Relaxed structures from a DFT study of Si on O's site in HfZrO4 (Cmmm)

They can include metastable forms and reference structures, such as a clean host or a free molecule. Learned potentials proposed many of the starting structures, and made any amorphous part.

A periodic cell (Hf24O95SiZr24, charge +6), relaxed in r2SCAN:
144
Lattice="-13.71 0 0 -6.855 -6.8707 9.7154 -6.855 6.8707 9.7154" pbc="T T T"
O -4.784 -0.016 0.021
Zr -3.487 0.027 1.646
Zr -9.489 -0.31 1.697
Si -11.881 1.597 2.308
O -15.781 0.008 3.225
O -11.617 0.22 3.154
O -4.749 -0.01 3.252
Hf -6.757 0.089 3.33
Hf -13.842 -0.271 3.363
O -8.83 0.164 3.48
Zr -6.873 -3.396 4.843
O -10.325 -2.033 4.827
O -13.682 1.246 4.791
O -10.284 2.194 4.84
O -17.133 -2.089 4.871
O -6.832 -1.289 4.873
Zr -17.133 0.018 4.925
O -6.756 1.358 4.915
O -17.124 2.129 4.867
Zr -13.764 3.358 4.93
O -13.681 -1.379 4.954
Zr -10.27 0.07 4.989
Hf -17.141 -3.443 6.434
O -15.069 -3.474 6.483
O -12.37 -3.426 6.488
Hf -10.287 -3.357 6.502
O -8.194 -3.417 6.494
O -5.507 -3.434 6.453
O -15.771 0.019 6.485
Hf -13.697 0.027 6.548
O -8.93 0.05 6.506
Hf -6.829 -0.011 6.505
O -4.749 -0.003 6.504
O -11.626 0.058 6.528
O -15.038 3.426 6.471
O -12.365 3.411 6.47
Hf -17.147 3.467 6.466
O -8.186 3.46 6.477
O -5.488 3.481 6.513
Hf -10.271 3.43 6.559
O -13.681 -5.564 8.039
O -17.203 -4.788 8.093
O -10.312 -4.733 8.082
Zr -13.731 -3.425 8.082
Zr -6.791 -3.428 8.054
O -17.136 -2.128 8.094
O -10.286 -2.08 8.118
O -13.716 -1.316 8.116
O -6.83 -1.316 8.127
Zr -17.106 0.011 8.118
O -13.697 1.34 8.13
O -6.835 1.344 8.098
O -17.128 2.125 8.076
O -10.293 2.144 8.145
Zr -13.671 3.444 8.145
Zr -6.869 3.433 8.11
O -17.161 4.818 8.133
O -10.289 4.797 8.112
O -13.704 5.559 8.092
O -6.779 5.579 8.136
O -6.719 -5.567 8.175
Zr -10.278 0.024 8.155
Hf -17.142 -3.395 9.645
Hf -13.65 -6.797 9.651
O -8.976 -6.805 9.724
O -15.081 -3.497 9.74
O -8.218 -3.49 9.665
O -12.38 -3.446 9.712
Hf -10.331 -3.427 9.709
O -18.459 0.009 9.724
O -15.782 -0.008 9.733
Hf -13.7 0.004 9.745
O -11.615 0.015 9.744
O -8.9 0.026 9.716
Hf -20.531 0.068 9.69
O -19.221 3.427 9.727
Hf -17.159 3.375 9.68
O -15.078 3.447 9.696
O -8.204 3.501 9.722
Hf -7.079 6.809 9.663
O -19.232 -3.406 9.769
O -12.391 3.542 9.781
Hf -10.293 3.482 9.753
O -17.35 -5.096 11.184
Zr -20.746 -3.243 11.227
O -20.17 -5.558 11.274
O -13.733 -5.545 11.341
O -10.272 -4.752 11.333
Zr -13.682 -3.413 11.324
O -17.128 -2.182 11.349
O -10.206 -2.109 11.328
O -20.531 -1.287 11.33
O -13.705 -1.316 11.345
Zr -17.135 0.011 11.334
Zr -10.235 0.029 11.312
O -20.547 1.338 11.348
O -10.264 2.145 11.346
Zr -20.578 3.415 11.337
O -17.167 4.792 11.321
O -10.261 4.808 11.343
O -20.495 5.59 11.292
O -13.743 1.355 11.352
O -17.136 2.12 11.351
Zr -13.792 3.425 11.352
O -14.208 5.68 11.36
O -19.041 -3.834 12.768
O -21.847 -3.485 12.938
O -12.335 -3.436 12.946
Hf -10.274 -3.422 12.948
O -22.614 0.004 12.941
O -11.623 0.002 12.894
O -12.398 3.546 12.913
Hf -10.302 3.478 12.949
O -15.01 -3.446 12.977
Hf -20.533 0.018 12.965
O -18.445 0.001 12.973
O -15.773 -0.049 12.953
Hf -13.696 0.011 12.956
Hf -17.185 3.421 12.986
O -21.906 3.533 12.965
O -19.238 3.465 12.962
O -15.102 3.463 12.979
Hf -16.949 -3.18 13.12
O -20.475 -1.4 14.509
Zr -10.317 0.013 14.454
O -10.291 2.126 14.539
Zr -13.625 -3.4 14.614
O -23.969 -2.101 14.559
O -13.672 -1.293 14.593
Zr -17.057 0.108 14.568
O -20.535 1.284 14.576
O -13.692 1.345 14.569
O -17.136 2.167 14.594
Zr -20.572 3.351 14.597
O -17.119 -2.029 14.663
O -22.577 -0.012 16.069
Hf -20.473 -0.078 16.154
O -18.444 0.012 16.158
Hf -13.653 0.047 16.175
O -11.575 0.013 16.162
O -15.748 0.055 16.238
Zr -23.792 0.015 17.572
Zr -17.174 0.037 17.761
O -22.631 0.101 19.282

A periodic cell (Hf12O47SiZr12, charge +5, atomic moments summing to 0.4 μB), relaxed in r2SCAN:
72
Lattice="6.855 -6.8707 0 -6.855 -6.8707 0 0 0 -9.7154" pbc="T T T"
O 1.378 -10.719 -9.331
O 0.086 -12.433 -8.102
Zr -0.392 -10.109 -8.149
O -3.368 -9.002 -8.139
O 3.421 -8.974 -8.123
O -0.1 -8.159 -8.139
Zr -3.047 -7.031 -8.125
Zr 3.381 -6.841 -8.118
O -0.073 -5.578 -8.122
O -3.482 -4.811 -8.103
O 3.497 -4.749 -8.136
Zr 0.01 -3.487 -8.131
O 0.056 -1.351 -8.147
Si 1.697 -11.911 -7.904
O -4.809 -6.479 -6.822
O 1.375 -10.668 -6.747
O 4.78 -6.917 -6.515
Hf 0.069 -6.843 -6.457
O 2.107 -6.836 -6.499
O 1.329 -3.508 -6.519
Hf 3.362 -3.477 -6.472
O -1.328 -3.404 -6.491
Hf -0.087 -0.178 -6.451
O -1.383 -10.321 -6.428
Hf 3.551 -10.135 -6.426
O -2.047 -6.888 -6.413
O 0.102 -8.287 -4.952
O 0.022 -12.502 -4.91
Zr 0.014 -10.41 -4.865
O -3.531 -8.926 -4.946
O 3.37 -8.944 -4.857
Zr -3.516 -6.794 -4.93
Zr 3.459 -6.806 -4.854
O -3.438 -4.71 -4.916
O 3.437 -4.725 -4.851
O 0.116 -1.377 -4.868
O 0.025 -5.607 -4.843
Zr 0.037 -3.525 -4.848
O -2.086 -6.904 -3.377
O 1.344 -10.377 -3.271
O -1.298 -10.333 -3.256
Hf -3.445 -10.218 -3.276
Hf 0.054 -7.015 -3.291
O 2.094 -6.88 -3.28
O -4.745 -6.829 -3.264
Hf -3.428 -3.441 -3.253
O -1.356 -3.426 -3.273
O 4.801 -6.896 -3.247
O 1.353 -3.454 -3.246
Hf 0.029 -0.041 -3.249
Zr -3.291 -6.84 -1.796
Zr 0.022 -10.401 -1.68
Zr 3.4 -6.827 -1.686
O -0.034 -5.609 -1.721
O 3.423 -4.736 -1.698
Zr -0.014 -3.504 -1.671
O 0.074 -12.487 -1.593
O 3.326 -8.98 -1.624
O -3.48 -8.927 -1.619
O 0.077 -8.272 -1.597
O -3.462 -4.753 -1.62
O 0.059 -1.364 -1.615
O -1.39 -10.323 -0.131
Hf 3.481 -10.222 -0.061
Hf 6.698 -6.991 -0.062
O -2.064 -6.853 -0.116
Hf 0.061 -6.818 -0.088
Hf 3.349 -3.482 -0.084
O 4.758 -6.886 -0.03
O 2.088 -6.826 -0.026
O -1.366 -3.461 -0.022
O 1.319 -3.52 -0.033

A periodic cell (Hf12O47SiZr12, charge +6), relaxed in HSE06:
72
Lattice="6.855 -6.8707 0 -6.855 -6.8707 0 0 0 -9.7154" pbc="T T T"
Hf -0.268 -12.99 -9.688
Si 1.607 -1.651 -9.042
O -3.807 -8.853 -8.321
O 0.212 -1.35 -8.224
Zr 0.04 -10.186 -8.051
O 3.389 -8.98 -8.125
O -0.05 -8.159 -8.101
Zr 3.394 -6.916 -8.102
O -0.088 -5.542 -8.146
O 3.366 -4.757 -8.137
O -3.343 -4.716 -8.106
Zr -3.155 -6.681 -7.983
Zr -0.329 -3.576 -8.013
O 0.074 -12.293 -7.903
O -1.444 -10.202 -6.582
O -4.7 -6.885 -6.587
O 4.812 -6.931 -6.552
O 1.218 -3.432 -6.578
O 1.27 -10.222 -6.465
Hf -6.809 -6.914 -6.508
O 2.133 -6.862 -6.483
Hf 3.318 -3.528 -6.46
Hf 3.322 -10.25 -6.438
O -2.032 -6.859 -6.414
Hf 0.087 -6.81 -6.446
O -1.411 -3.378 -6.4
O -0.005 -12.368 -4.986
Zr -0.159 -10.219 -4.918
O -3.508 -9 -4.913
O -0.022 -8.17 -4.903
Zr -3.499 -6.895 -4.863
Zr 3.505 -6.908 -4.874
O -3.487 -4.788 -4.893
O 3.389 -4.761 -4.881
O 0.047 -1.289 -4.875
O 3.42 -8.978 -4.842
O 0.034 -5.503 -4.84
Zr 0.034 -3.385 -4.84
Hf 0.008 -13.545 -3.458
O 1.289 -10.299 -3.352
Hf -3.471 -10.249 -3.266
O -2.112 -6.896 -3.265
Hf 0.012 -6.903 -3.309
O 2.098 -6.901 -3.302
Hf -3.466 -3.498 -3.277
O -1.368 -10.307 -3.249
O -4.794 -6.964 -3.228
O 4.823 -6.923 -3.213
O -1.347 -3.396 -3.215
O 1.278 -3.309 -3.161
O 0.096 -12.388 -1.796
Zr 0.096 -10.234 -1.749
O 3.329 -9.013 -1.659
Zr 3.347 -6.958 -1.693
Zr -3.364 -6.9 -1.692
O 3.313 -4.815 -1.692
Zr -0.104 -3.684 -1.677
O -0.03 -8.212 -1.631
O 0.005 -5.597 -1.631
O -3.463 -4.814 -1.615
O -3.33 -9.034 -1.55
O -5.089 -7.119 -0.14
O 4.786 -6.86 -0.055
Hf 3.615 -3.675 -0.129
O -1.354 -3.357 -0.074
O 1.302 -3.079 -0.065
O -1.231 -10.825 -0.041
O 1.295 -10.384 -0.016
Hf 3.372 -10.282 -0.047
O -2.126 -6.89 -0.019
Hf 0.013 -6.942 -0.014
O 2.08 -6.886 -0.021

A periodic cell (Hf12O47SiZr12, charge +5, net moment 1 μB), relaxed in HSE06:
72
Lattice="6.855 -6.8707 0 -6.855 -6.8707 0 0 0 -9.7154" pbc="T T T"
O -4.899 -7.137 -9.711
O 1.347 -3.127 -9.707
Si 1.669 -1.7 -8.973
O -3.758 -8.897 -8.241
O 0.24 -1.36 -8.225
O -0.011 -12.368 -8.081
Zr -0.004 -10.23 -8.093
O 3.401 -8.97 -8.12
O -0.026 -8.177 -8.109
Zr 3.385 -6.902 -8.107
O -0.098 -5.565 -8.134
O 3.392 -4.763 -8.136
O -3.349 -4.708 -8.117
Zr -3.17 -6.669 -8.017
Zr -0.319 -3.606 -8.014
O -4.72 -6.845 -6.596
O 1.229 -3.436 -6.592
Hf 0.032 -13.694 -6.484
O 1.266 -10.282 -6.487
O -1.427 -10.24 -6.549
Hf 0.069 -6.867 -6.452
O 2.117 -6.867 -6.489
O 4.804 -6.914 -6.547
Hf 3.341 -3.523 -6.467
Hf 3.315 -10.24 -6.447
O -2.05 -6.882 -6.43
O -1.416 -3.387 -6.411
O -0.005 -12.392 -4.92
Zr -0.116 -10.234 -4.895
O -3.515 -8.992 -4.922
O -0.01 -8.174 -4.87
Zr -3.507 -6.888 -4.88
Zr 3.488 -6.899 -4.88
O 0.021 -5.501 -4.88
O -3.484 -4.785 -4.902
O 3.377 -4.762 -4.888
Zr 0.038 -3.388 -4.861
O 0.044 -1.287 -4.906
O 3.392 -8.98 -4.844
Hf -0.001 -13.651 -3.368
Hf -3.465 -10.252 -3.277
O -1.373 -10.293 -3.254
O 1.291 -10.316 -3.317
O -2.111 -6.881 -3.277
O 2.09 -6.876 -3.304
Hf 0.013 -6.836 -3.296
Hf -3.481 -3.507 -3.276
O -4.781 -6.932 -3.226
O 4.791 -6.908 -3.244
O -1.353 -3.406 -3.244
O 1.283 -3.342 -3.196
O 0.031 -12.395 -1.712
Zr 0.053 -10.228 -1.706
O 3.366 -9.009 -1.672
O -0.011 -8.179 -1.665
Zr 3.352 -6.954 -1.699
Zr -3.349 -6.909 -1.698
O 3.364 -4.818 -1.715
Zr -0.115 -3.547 -1.687
O -3.407 -9.025 -1.573
O 0.008 -5.523 -1.615
O -3.474 -4.813 -1.605
Hf 3.367 -10.266 -0.051
Hf 3.591 -3.674 -0.135
O -1.357 -3.361 -0.05
Hf -0.203 -13.38 -0.047
O -1.299 -10.425 -0.046
O 1.306 -10.309 -0.021
O -2.107 -6.89 -0.028
Hf 0.015 -6.932 -0.032
O 2.074 -6.874 -0.03
O 4.725 -6.84 -0.048

A periodic cell (Hf12O47SiZr12, charge +4), relaxed in HSE06:
72
Lattice="6.855 -6.8707 0 -6.855 -6.8707 0 0 0 -9.7154" pbc="T T T"
O -1.33 -3.411 -9.713
O 1.413 -3.111 -9.658
Si -5.106 -8.43 -9.073
O -3.715 -8.878 -8.218
O 0.297 -1.355 -8.207
O 0.045 -12.394 -8.122
Zr 0.035 -10.253 -8.086
O 3.428 -8.959 -8.104
O -0.018 -8.174 -8.099
Zr 3.389 -6.89 -8.08
O -0.064 -5.558 -8.09
O 3.418 -4.752 -8.103
O -3.397 -4.72 -8.092
Zr -3.135 -6.676 -7.965
Zr -0.19 -3.572 -8.015
O -4.688 -6.828 -6.552
Hf 0.06 -13.652 -6.456
O 1.305 -10.268 -6.465
O -1.382 -10.245 -6.527
O 2.14 -6.865 -6.457
O 4.826 -6.895 -6.535
O 1.289 -3.448 -6.527
Hf 3.361 -10.228 -6.434
O -2.024 -6.882 -6.383
Hf 0.096 -6.904 -6.426
Hf 3.381 -3.486 -6.45
O -1.371 -3.377 -6.446
O 0.026 -12.395 -4.874
Zr -0.077 -10.261 -4.862
O -3.473 -8.972 -4.889
Zr -3.502 -6.87 -4.853
Zr 3.537 -6.875 -4.861
O 0.026 -5.502 -4.878
O -3.444 -4.766 -4.88
O 3.43 -4.746 -4.875
Zr 0.042 -3.399 -4.851
O 0.061 -1.29 -4.891
O 3.435 -8.965 -4.826
O 0.016 -8.172 -4.824
Hf -3.442 -10.258 -3.258
O 1.326 -10.282 -3.282
Hf -6.835 -6.882 -3.255
O 2.113 -6.855 -3.293
Hf 0.045 -6.78 -3.255
Hf -3.454 -3.487 -3.251
O -1.349 -10.274 -3.226
O -4.736 -6.9 -3.202
O -2.084 -6.857 -3.25
O 4.786 -6.869 -3.217
O -1.337 -3.408 -3.237
O 1.318 -3.373 -3.216
O 0.063 -12.347 -1.669
Zr 0.07 -10.212 -1.672
Zr -3.301 -6.903 -1.699
Zr 3.344 -6.934 -1.678
O 3.391 -4.799 -1.683
Zr -0.078 -3.376 -1.665
O -3.405 -9 -1.557
O 3.421 -8.994 -1.64
O -0.002 -8.144 -1.642
O 0.037 -5.474 -1.585
O -3.476 -4.81 -1.582
O -0.015 -1.255 -1.555
Hf -0.215 -13.5 -0.097
Hf 3.6 -3.655 -0.093
O -1.29 -10.354 -0.017
O 1.342 -10.258 -0.006
Hf 3.407 -10.276 -0.022
O -2.123 -6.858 -0.001
Hf 0.021 -6.874 -0.022
O 2.08 -6.856 -0.003
O 4.704 -6.795 -0.02

A periodic cell (Hf12O47SiZr12, charge +3, net moment 1 μB), relaxed in HSE06:
72
Lattice="6.855 -6.8707 0 -6.855 -6.8707 0 0 0 -9.7154" pbc="T T T"
O 1.412 -10.66 -9.659
O -1.326 -10.334 -9.707
Si -5.046 -5.403 -9.085
O 0.336 -12.413 -8.191
O -3.666 -4.816 -8.237
O -3.401 -9.036 -8.092
O 3.418 -8.978 -8.101
O -0.054 -8.194 -8.085
Zr 3.399 -6.851 -8.083
O -0.03 -5.567 -8.105
O 3.414 -4.784 -8.107
Zr 0.032 -3.481 -8.094
O 0.011 -1.353 -8.136
Zr -0.14 -10.191 -8.033
Zr -3.121 -7.068 -7.986
O -1.359 -10.376 -6.473
O 1.302 -10.294 -6.515
Hf 3.389 -10.273 -6.46
O -4.705 -6.932 -6.497
O 2.128 -6.868 -6.465
O 4.816 -6.84 -6.537
O -1.376 -3.502 -6.528
O 1.308 -3.471 -6.47
Hf 0.077 -0.094 -6.47
Hf 0.073 -6.833 -6.427
Hf 3.373 -3.51 -6.441
O -2.02 -6.798 -6.335
O 0.026 -12.448 -4.9
Zr 0.027 -10.343 -4.857
O -3.428 -8.981 -4.885
O 3.431 -8.993 -4.886
O 0.013 -8.238 -4.878
Zr -3.481 -6.864 -4.854
Zr 3.514 -6.868 -4.87
O -3.471 -4.754 -4.879
Zr -0.073 -3.482 -4.865
O -0.004 -1.36 -4.888
O 0.023 -5.567 -4.814
O 3.436 -4.772 -4.824
Hf -3.451 -10.245 -3.252
Hf -6.853 -6.868 -3.276
O 2.095 -6.888 -3.294
Hf -3.443 -3.468 -3.26
O 1.324 -3.448 -3.284
O 1.316 -10.366 -3.225
O -1.341 -10.3 -3.244
Hf 0.01 -6.964 -3.245
O -2.102 -6.878 -3.21
O 4.76 -6.903 -3.231
O -4.77 -6.832 -3.223
O -1.347 -3.457 -3.225
Zr -0.071 -10.383 -1.663
O 3.38 -8.936 -1.678
Zr -3.381 -6.829 -1.671
Zr 3.336 -6.805 -1.681
Zr 0.066 -3.521 -1.669
O 0.079 -1.383 -1.663
O -0.134 -12.464 -1.638
O -3.5 -8.935 -1.578
O 0.039 -8.267 -1.584
O 0.018 -5.59 -1.639
O -3.396 -4.727 -1.566
O 3.416 -4.743 -1.647
Hf 3.586 -10.092 -0.085
Hf -0.195 -0.2 -0.11
O -2.12 -6.895 -0.022
Hf 0.01 -6.875 -0.024
O 2.075 -6.891 -0.004
O 4.706 -6.904 -0.026
O 1.34 -3.484 -0.005
Hf 3.411 -3.464 -0.019
O -1.295 -3.396 -0.024

A periodic cell (Hf12O47SiZr12, charge +2), relaxed in HSE06:
72
Lattice="6.855 -6.8707 0 -6.855 -6.8707 0 0 0 -9.7154" pbc="T T T"
Hf -3.275 -10.371 -9.683
O 1.335 -10.258 -9.684
O 2.015 -6.917 -9.7
Hf -3.445 -3.471 -9.692
O -1.314 -3.451 -9.696
O 1.424 -2.915 -9.621
Si -5.266 -8.097 -9.203
O 0.161 -1.263 -8.185
O 0.026 -12.362 -8.14
Zr -0.023 -10.233 -8.062
O 3.429 -9.02 -8.075
O -0.101 -8.153 -8.087
Zr 3.345 -6.929 -8.073
O -0.008 -5.51 -8.076
O -3.404 -4.827 -8.091
O 3.335 -4.815 -8.11
O -3.012 -9.109 -8.008
Zr -3.165 -6.943 -7.988
Zr -0.122 -3.488 -8.016
Hf 0.021 -13.633 -6.493
O 1.32 -10.263 -6.483
O -4.736 -6.886 -6.5
O 4.775 -6.87 -6.521
Hf -3.473 -3.485 -6.457
Hf 3.449 -3.507 -6.45
O -1.339 -3.405 -6.453
O 1.333 -3.398 -6.514
O -1.306 -10.429 -6.422
Hf 0.037 -6.878 -6.414
O 2.087 -6.908 -6.442
O -2.045 -6.913 -6.302
O 0.039 -12.395 -4.869
Zr 3.476 -6.909 -4.853
O 0.021 -5.492 -4.856
Zr 0.077 -3.388 -4.853
O -0.02 -1.299 -4.921
Zr -0.017 -10.274 -4.834
O -3.448 -9.025 -4.845
O 3.442 -9.01 -4.849
O -0.003 -8.168 -4.812
Zr -3.522 -6.923 -4.849
O -3.468 -4.799 -4.841
O 3.414 -4.8 -4.807
O 2.056 -6.89 -3.271
Hf 6.822 -6.893 -3.29
O -1.33 -10.271 -3.212
O 1.351 -10.264 -3.25
O -4.803 -6.962 -3.218
O -2.126 -6.848 -3.209
Hf -0.015 -6.781 -3.233
O 4.718 -6.848 -3.216
Hf -3.434 -3.468 -3.241
Hf 3.439 -3.46 -3.209
O -1.329 -3.436 -3.248
O 1.321 -3.349 -3.195
O 0.042 -12.318 -1.764
Zr -3.404 -6.899 -1.686
Zr -0.094 -3.312 -1.663
Zr 0.082 -10.191 -1.646
O -3.397 -8.984 -1.562
O 3.411 -9.015 -1.611
O -0.036 -8.131 -1.614
Zr 3.296 -6.923 -1.644
O 0.035 -5.454 -1.581
O -3.507 -4.813 -1.585
O 3.358 -4.787 -1.575
O -0.247 -1.257 -1.647
Hf -0.318 -13.386 -0.162
O -1.267 -10.47 -0.049
O 4.612 -6.907 -0.002
O -2.151 -6.833 -0.029
Hf -0.032 -6.812 -0.008

A periodic cell (Hf12O47SiZr12, charge +1, net moment 1 μB), relaxed in HSE06:
72
Lattice="6.855 -6.8707 0 -6.855 -6.8707 0 0 0 -9.7154" pbc="T T T"
O -1.363 -10.38 -9.703
O 1.286 -10.182 -9.711
O -2.067 -6.906 -9.699
O 2.07 -6.904 -9.703
Si -4.8 -5.722 -9.058
O 0.487 -12.417 -8.298
O 3.462 -9.027 -8.156
Zr -0.06 -10.189 -8.1
O -3.369 -9.105 -8.077
Zr 3.445 -6.939 -8.095
O -0.019 -5.558 -8.095
O 3.378 -4.832 -8.105
Zr -0.033 -3.469 -8.123
O -0.054 -1.331 -8.146
O -0.186 -8.159 -8.044
O -3.647 -4.881 -8.036
Zr -2.995 -7.191 -7.91
O -1.343 -10.419 -6.498
Hf 3.408 -10.286 -6.501
O 1.304 -10.247 -6.516
O -4.659 -6.992 -6.474
Hf -6.711 -6.946 -6.491
O 2.14 -6.89 -6.484
O 4.843 -6.818 -6.537
O -1.356 -3.493 -6.504
O 1.319 -3.462 -6.513
Hf 0.097 -6.806 -6.413
Hf 3.398 -3.567 -6.442
O -1.978 -6.771 -6.239
O 3.448 -8.948 -4.95
O 0.043 -12.435 -4.916
Zr 0.005 -10.317 -4.869
O -3.429 -8.991 -4.895
O 0.011 -8.221 -4.877
Zr 3.505 -6.852 -4.87
O -3.494 -4.738 -4.877
Zr 0.002 -3.454 -4.874
O 0.033 -1.328 -4.915
O 0.052 -5.538 -4.802
O 3.414 -4.778 -4.801
Zr -3.456 -6.834 -4.745
Hf -0.006 -13.718 -3.287
O -1.349 -10.285 -3.259
Hf 3.418 -10.236 -3.304
O 2.078 -6.923 -3.3
O -1.324 -3.357 -3.303
O 1.312 -10.332 -3.234
Hf -3.452 -10.19 -3.215
O -2.13 -6.914 -3.168
Hf -0.084 -6.946 -3.236
O 4.751 -6.912 -3.233
O -4.812 -6.841 -3.192
O 1.317 -3.426 -3.248
O -3.186 -4.711 -1.831
Zr 3.298 -6.87 -1.681
O 3.39 -4.772 -1.664
Zr -0.042 -3.51 -1.663
O -0.005 -1.377 -1.676
O -0.101 -12.442 -1.644
Zr -0.054 -10.338 -1.63
O 3.38 -8.966 -1.636
O -0.01 -8.224 -1.606
O 0.018 -5.576 -1.636
O -3.489 -8.958 -1.548
Zr -3.562 -6.729 -1.454
Hf 6.649 -7.049 -0.134
Hf -3.468 -3.512 -0.129
Hf 0.013 -6.874 -0.023
O 4.702 -6.832 -0.041
O -1.366 -3.485 -0.015
O 1.292 -3.457 -0.021
Hf 3.375 -3.52 -0.032

A periodic cell (Hf12O47SiZr12), relaxed in HSE06:
72
Lattice="6.855 -6.8707 0 -6.855 -6.8707 0 0 0 -9.7154" pbc="T T T"
O -1.356 -10.343 -9.699
O 2.046 -6.874 -9.696
O 1.293 -3.435 -9.714
Si -5.011 -5.952 -9.287
O 0.412 -12.449 -8.316
Zr -0.037 -10.237 -8.102
O -3.331 -9.001 -8.07
O 3.414 -8.993 -8.137
Zr 3.427 -6.914 -8.089
O -0.088 -5.583 -8.096
O 3.389 -4.781 -8.097
Zr -0.073 -3.494 -8.106
O -0.096 -1.364 -8.136
O -0.102 -8.192 -8.047
Zr -3.016 -6.984 -7.949
O -3.142 -4.752 -7.947
O -1.319 -10.393 -6.49
O 1.337 -10.3 -6.519
Hf 3.454 -10.269 -6.481
Hf -6.732 -6.939 -6.526
O -4.678 -6.905 -6.479
O 2.123 -6.867 -6.475
O 4.825 -6.819 -6.53
O 1.337 -3.467 -6.534
Hf 3.42 -3.477 -6.462
Hf 0.082 -6.83 -6.415
O -1.298 -3.381 -6.43
O -1.983 -6.831 -6.212
O 0.013 -12.43 -4.939
Zr 0.047 -10.325 -4.87
O -3.468 -8.97 -4.867
O 3.453 -8.92 -4.877
O 0.039 -8.232 -4.868
Zr 3.481 -6.834 -4.862
Zr 0.056 -3.442 -4.866
O 0.067 -1.318 -4.924
Zr -3.476 -6.815 -4.765
O 0.048 -5.544 -4.812
O 3.428 -4.751 -4.83
O -3.465 -4.722 -4.846
Hf -0.026 -13.702 -3.311
O -1.331 -10.284 -3.275
O 2.06 -6.889 -3.285
O -1.3 -3.393 -3.302
O 1.329 -10.372 -3.216
Hf -3.43 -10.226 -3.214
Hf 3.451 -10.223 -3.249
O -2.142 -6.911 -3.173
Hf -0.092 -6.947 -3.237
O 4.728 -6.904 -3.236
O -4.829 -6.799 -3.198
O 1.345 -3.455 -3.228
O -3.156 -4.72 -1.769
O -0.029 -1.421 -1.777
O -0.232 -12.466 -1.671
Zr 3.29 -6.884 -1.66
Zr -0.028 -3.549 -1.658
Zr -0.056 -10.395 -1.63
O -3.481 -8.952 -1.578
O 3.386 -8.973 -1.588
O -0.006 -8.249 -1.624
O 0.007 -5.602 -1.622
O 3.393 -4.755 -1.63
Zr -3.562 -6.759 -1.491
Hf -0.273 -0.326 -0.187
O 1.296 -10.223 -0.006
O -2.072 -6.932 -0.023
Hf 0.006 -6.94 -0.023
O 4.648 -6.8 -0.027
Hf -3.469 -3.628 -0.02
Hf 3.379 -3.454 -0.006
O -1.339 -3.409 -0.041

A periodic cell (Hf12O47SiZr12, charge -1, net moment 1 μB), relaxed in HSE06:
72
Lattice="6.855 -6.8707 0 -6.855 -6.8707 0 0 0 -9.7154" pbc="T T T"
O -1.36 -10.258 -9.711
Hf 6.575 -7.091 -9.69
O -2.035 -6.978 -9.702
O 4.614 -6.844 -9.705
Hf -3.407 -3.661 -9.696
O -1.32 -3.4 -9.703
Hf 3.387 -3.438 -9.714
Zr -0.059 -10.39 -8.087
O -3.434 -8.963 -8.101
O 3.36 -9.001 -8.147
O 0.035 -8.242 -8.08
Zr 3.337 -6.901 -8.071
Zr -3.334 -6.819 -8.076
O -0.007 -5.583 -8.102
O 3.411 -4.762 -8.092
Zr -0.027 -3.509 -8.077
O -0.02 -1.378 -8.067
O -0.306 -12.424 -8.033
O -3.008 -4.715 -7.917
O 1.351 -10.386 -6.518
Hf -3.418 -10.269 -6.487
Hf 3.468 -10.237 -6.468
Hf -6.843 -6.866 -6.478
Hf -0.006 -6.899 -6.465
O 2.084 -6.865 -6.452
O 4.735 -6.946 -6.487
O -4.772 -6.823 -6.486
O 1.355 -3.453 -6.51
O -1.325 -10.259 -6.439
O -2.054 -6.902 -6.396
O -1.28 -3.331 -6.417
Zr 0.068 -10.323 -4.862
O -3.495 -8.97 -4.858
O 0.09 -8.228 -4.859
Zr -3.475 -6.821 -4.871
Zr 3.479 -6.845 -4.858
O 0.049 -5.536 -4.871
O 3.442 -4.753 -4.867
O -3.433 -4.722 -4.859
Zr 0.067 -3.407 -4.856
O -0.03 -12.42 -4.849
O 3.413 -8.934 -4.845
O 0.052 -1.312 -4.845
O -2.024 -6.878 -3.394
O -1.332 -10.276 -3.291
Hf 0.032 -6.876 -3.271
O 2.098 -6.856 -3.253
O -1.288 -3.348 -3.302
O 1.344 -10.378 -3.197
Hf -3.426 -10.3 -3.243
Hf 3.458 -10.255 -3.228
Hf -6.803 -6.868 -3.207
O 4.753 -6.921 -3.233
O -4.741 -6.85 -3.242
O 1.349 -3.457 -3.193
O -3.017 -4.724 -1.775
O -0.259 -12.419 -1.651
O -0.002 -8.229 -1.653
Zr -3.199 -6.88 -1.675
Zr -0.081 -10.365 -1.639
O -3.39 -8.972 -1.631
O 3.379 -9.002 -1.563
Zr 3.382 -6.91 -1.645
O -0.038 -5.583 -1.618
O 3.421 -4.765 -1.624
Zr -0.053 -3.501 -1.632
O -0.063 -1.378 -1.629
Si -4.932 -5.952 -0.079
O 1.309 -10.442 -0.021
Hf 0.019 -6.969 0
O 2.056 -6.857 -0.011
O 1.31 -3.438 -0.007
